Computed properties of Pt2NiPdGe4 (P21)

Pt2NiPdGe4 was modelled from PtNiGe2 (Pmn21; itself made from NiGe by substitution) by making a 2 + 2 superlattice of Ni and Pd (100) planes (on the ordered crystal's own axes).

PBE: plane-wave DFT (GPAW), gave the structure
SevenNet-l3i5: machine-learned potential, relaxed for itself
LDA: plane-wave DFT (VASP), relaxed for itself

Computing times, on virtual CPUs of a shared server
Method | k-points | One run
PBE (GPAW) | 5×5×4 | 6.2 min on 8 CPUs
LDA (VASP) | 5×5×4 | not given
SevenNet-l3i5 | n/a | 1.4 s on 1 CPU
One run is the wall time to compute the 16-atom cell from scratch, at fixed geometry with those k-points, plus any analysis of its bands, orbitals and charges, which differs between methods.

The density of states is a broadened average over interpolated bands, and can be 20% or more from the value at the Fermi level itself. The properties listed below are for a state with no moment on Ni.

Property | PBE | SevenNet-l3i5 | LDA
Formation energy (eV/atom) | −0.420 | −0.443 | −0.475
Volume per atom (Å³) | 16.07 | 16.04 | 15.20
Bulk modulus (GPa) | n/a | 128 | n/a
Density of states within 0.4 eV of E_F (states/eV per atom) | 0.35 | n/a | 0.32

It has no band gap in PBE.

At 0 K, SevenNet-l3i5 finds no imaginary vibration in a supercell of 64 atoms.

The crystal is monoclinic, P21 (No. 4), with a = 5.686 Å, b = 6.134 Å, c = 7.373 Å, β = 90.1°. Its sites are Pd 2a (0.250, 0.809, 0.130); Ni 2a (0.749, 0.306, 0.380); Ge 2a (0.929, 0.095, 0.132), 2a (0.057, 0.582, 0.381), 2a (0.445, 0.406, 0.129), 2a (0.431, 0.420, 0.622); Pt 2a (0.248, 0.191, 0.874), 2a (0.247, 0.190, 0.377).